Relaxed structures: Sn2Ge2STe3

One point defect at a time was put into Sn2Ge2STe3: Ge vacancy (next to 3 S and 3 Te); Sn vacancy (3-fold site); Te vacancy (next to 6 Ge). The perfect cell has 32 atoms. Its lattice was held, and the atoms relaxed.

Sn2Ge2STe3 (R3m), relaxed in r2SCAN+rVV10:
{"group": "R3m", "cell": {"a": 4.218, "c": 43.303}, "sites": [["Ge", "3a", 0, 0, 0.0008], ["Ge", "3a", 0, 0, 0.7494], ["S", "3a", 0, 0, 0.6243], ["Sn", "3a", 0, 0, 0.2623], ["Sn", "3a", 0, 0, 0.5033], ["Te", "3a", 0, 0, 0.1162], ["Te", "3a", 0, 0, 0.3677], ["Te", "3a", 0, 0, 0.876]]}

A neutral Ge vacancy (next to 3 S and 3 Te) in Sn2Ge2STe3 (R3m), 32-atom cell, relaxed in r2SCAN:
{"group": "R3m", "cell": {"a": 8.465, "c": 44.367}, "sites": [["Ge", "3a", 0, 0, 0.7373], ["Ge", "9b", 0.1699, 0.3398, 0.0857], ["Ge", "9b", 0.1702, 0.3404, 0.3375], ["S", "3a", 0, 0, 0.6255], ["S", "9b", 0.0006, 0.5003, 0.6233], ["Sn", "3a", 0, 0, 0.2611], ["Sn", "3a", 0, 0, 0.4977], ["Sn", "9b", 0.1668, 0.3335, 0.8365], ["Sn", "9b", 0.168, 0.336, 0.5968], ["Te", "3a", 0, 0, 0.1178], ["Te", "3a", 0, 0, 0.3692], ["Te", "3a", 0, 0, 0.875], ["Te", "9b", 0.003, 0.5015, 0.369], ["Te", "9b", 0.1683, 0.3366, 0.4505], ["Te", "9b", 0.1688, 0.3375, 0.2066]]}

A neutral Ge vacancy (next to 3 S and 3 Te) in Sn2Ge2STe3 (R3m), 32-atom cell, relaxed in PBEsol:
{"group": "R3m", "cell": {"a": 8.411, "c": 41.938}, "sites": [["Ge", "3a", 0, 0, 0.7372], ["Ge", "9b", 0.0019, 0.5009, 0], ["Ge", "9b", 0.1672, 0.3344, 0.0821], ["S", "3a", 0, 0, 0.6272], ["S", "9b", 0.1748, 0.3497, 0.9603], ["Sn", "3a", 0, 0, 0.2593], ["Sn", "3a", 0, 0, 0.4969], ["Sn", "9b", 0, 0.5, 0.5024], ["Sn", "9b", 0.1679, 0.3359, 0.597], ["Te", "3a", 0, 0, 0.1183], ["Te", "3a", 0, 0, 0.3695], ["Te", "3a", 0, 0, 0.8782], ["Te", "9b", 0.1676, 0.3351, 0.7019], ["Te", "9b", 0.1691, 0.3383, 0.451], ["Te", "9b", 0.1711, 0.3421, 0.2102]]}

A neutral Ge vacancy (next to 3 S and 3 Te) in Sn2Ge2STe3 (R3m), 32-atom cell, relaxed in r2SCAN+rVV10:
{"group": "R3m", "cell": {"a": 8.437, "c": 43.303}, "sites": [["Ge", "3a", 0, 0, 0.7373], ["Ge", "9b", 0.1694, 0.3389, 0.0846], ["Ge", "9b", 0.1696, 0.3392, 0.336], ["S", "3a", 0, 0, 0.6259], ["S", "9b", 0.1674, 0.3347, 0.9578], ["Sn", "3a", 0, 0, 0.2608], ["Sn", "3a", 0, 0, 0.4977], ["Sn", "9b", 0.1671, 0.3342, 0.8363], ["Sn", "9b", 0.1687, 0.3374, 0.5968], ["Te", "3a", 0, 0, 0.1179], ["Te", "3a", 0, 0, 0.3689], ["Te", "3a", 0, 0, 0.876], ["Te", "9b", 0.0005, 0.5003, 0.3685], ["Te", "9b", 0.1687, 0.3374, 0.4507], ["Te", "9b", 0.1692, 0.3384, 0.208]]}

A neutral Sn vacancy (3-fold site) in Sn2Ge2STe3 (R3m), 32-atom cell, relaxed in r2SCAN:
{"group": "R3m", "cell": {"a": 8.465, "c": 44.367}, "sites": [["Ge", "3a", 0, 0, 0.2429], ["Ge", "3a", 0, 0, 0.4903], ["Ge", "9b", 0.1693, 0.3386, 0.5846], ["Ge", "9b", 0.1717, 0.3433, 0.8374], ["S", "3a", 0, 0, 0.1259], ["S", "9b", 0.044, 0.522, 0.126], ["Sn", "3a", 0, 0, 0.0019], ["Sn", "9b", 0.0005, 0.5003, 0.0023], ["Sn", "9b", 0.1683, 0.3366, 0.0963], ["Te", "3a", 0, 0, 0.3741], ["Te", "3a", 0, 0, 0.6168], ["Te", "3a", 0, 0, 0.8688], ["Te", "9b", 0.0036, 0.5018, 0.3732], ["Te", "9b", 0.0055, 0.5027, 0.8695], ["Te", "9b", 0.1677, 0.3355, 0.9496]]}

A neutral Sn vacancy (3-fold site) in Sn2Ge2STe3 (R3m), 32-atom cell, relaxed in PBEsol:
{"group": "R3m", "cell": {"a": 8.411, "c": 41.938}, "sites": [["Ge", "3a", 0, 0, 0.244], ["Ge", "3a", 0, 0, 0.4934], ["Ge", "9b", 0.1692, 0.3385, 0.5818], ["Ge", "9b", 0.1713, 0.3426, 0.8331], ["S", "3a", 0, 0, 0.1273], ["S", "9b", 0.0377, 0.5188, 0.1275], ["Sn", "3a", 0, 0, 0.0031], ["Sn", "9b", 0.1674, 0.3348, 0.3351], ["Sn", "9b", 0.1689, 0.3378, 0.0951], ["Te", "3a", 0, 0, 0.3766], ["Te", "3a", 0, 0, 0.6171], ["Te", "3a", 0, 0, 0.8679], ["Te", "9b", 0.0057, 0.5029, 0.3766], ["Te", "9b", 0.006, 0.503, 0.8694], ["Te", "9b", 0.1672, 0.3343, 0.9508]]}

A neutral Sn vacancy (3-fold site) in Sn2Ge2STe3 (R3m), 32-atom cell, relaxed in r2SCAN+rVV10:
{"group": "R3m", "cell": {"a": 8.437, "c": 43.303}, "sites": [["Ge", "3a", 0, 0, 0.2434], ["Ge", "3a", 0, 0, 0.4911], ["Ge", "9b", 0.1693, 0.3386, 0.5838], ["Ge", "9b", 0.1713, 0.3426, 0.8359], ["S", "3a", 0, 0, 0.126], ["S", "9b", 0.0411, 0.5206, 0.126], ["Sn", "3a", 0, 0, 0.0029], ["Sn", "9b", 0.1668, 0.3337, 0.3356], ["Sn", "9b", 0.1682, 0.3364, 0.0955], ["Te", "3a", 0, 0, 0.375], ["Te", "3a", 0, 0, 0.6171], ["Te", "3a", 0, 0, 0.8685], ["Te", "9b", 0.0054, 0.5027, 0.3748], ["Te", "9b", 0.0055, 0.5027, 0.8693], ["Te", "9b", 0.1675, 0.3349, 0.9503]]}

A neutral Te vacancy (next to 6 Ge) in Sn2Ge2STe3 (R3m), 32-atom cell, relaxed in r2SCAN:
{"group": "R3m", "cell": {"a": 8.465, "c": 44.367}, "sites": [["Ge", "3a", 0, 0, 0.0025], ["Ge", "3a", 0, 0, 0.7483], ["Ge", "9b", 0.1888, 0.3777, 0.3339], ["Ge", "9b", 0.2185, 0.4369, 0.0781], ["S", "3a", 0, 0, 0.6386], ["S", "9b", 0.007, 0.5035, 0.6237], ["Sn", "3a", 0, 0, 0.2637], ["Sn", "3a", 0, 0, 0.5049], ["Sn", "9b", 0.1764, 0.3528, 0.8328], ["Sn", "9b", 0.1783, 0.3567, 0.593], ["Te", "3a", 0, 0, 0.1243], ["Te", "3a", 0, 0, 0.8833], ["Te", "9b", 0.0004, 0.5002, 0.1164], ["Te", "9b", 0.0041, 0.502, 0.8744], ["Te", "9b", 0.1672, 0.3344, 0.7033]]}

A neutral Te vacancy (next to 6 Ge) in Sn2Ge2STe3 (R3m), 32-atom cell, relaxed in PBEsol:
{"group": "R3m", "cell": {"a": 8.411, "c": 41.938}, "sites": [["Ge", "3a", 0, 0, 0.248], ["Ge", "3a", 0, 0, 0.4985], ["Ge", "9b", 0.1751, 0.3501, 0.5798], ["Ge", "9b", 0.178, 0.356, 0.8321], ["S", "3a", 0, 0, 0.1329], ["S", "9b", 0.0127, 0.5064, 0.1266], ["Sn", "3a", 0, 0, 0.0034], ["Sn", "3a", 0, 0, 0.7641], ["Sn", "9b", 0.1706, 0.3412, 0.3339], ["Sn", "9b", 0.1722, 0.3443, 0.0944], ["Te", "3a", 0, 0, 0.3775], ["Te", "3a", 0, 0, 0.6144], ["Te", "9b", 0.0006, 0.5003, 0.8692], ["Te", "9b", 0.0012, 0.5006, 0.6174], ["Te", "9b", 0.0048, 0.5024, 0.3777]]}

A neutral Te vacancy (next to 6 Ge) in Sn2Ge2STe3 (R3m), 32-atom cell, relaxed in r2SCAN+rVV10:
{"group": "R3m", "cell": {"a": 8.437, "c": 43.303}, "sites": [["Ge", "3a", 0, 0, 0.2478], ["Ge", "3a", 0, 0, 0.5015], ["Ge", "9b", 0.1877, 0.3755, 0.8337], ["Ge", "9b", 0.2173, 0.4345, 0.5776], ["S", "3a", 0, 0, 0.1374], ["S", "9b", 0.0073, 0.5037, 0.1247], ["Sn", "3a", 0, 0, 0.0047], ["Sn", "3a", 0, 0, 0.764], ["Sn", "9b", 0.1773, 0.3546, 0.3322], ["Sn", "9b", 0.1778, 0.3557, 0.0928], ["Te", "3a", 0, 0, 0.3819], ["Te", "3a", 0, 0, 0.6218], ["Te", "9b", 0.0005, 0.5003, 0.6172], ["Te", "9b", 0.0043, 0.5021, 0.3755], ["Te", "9b", 0.1677, 0.3354, 0.2039]]}
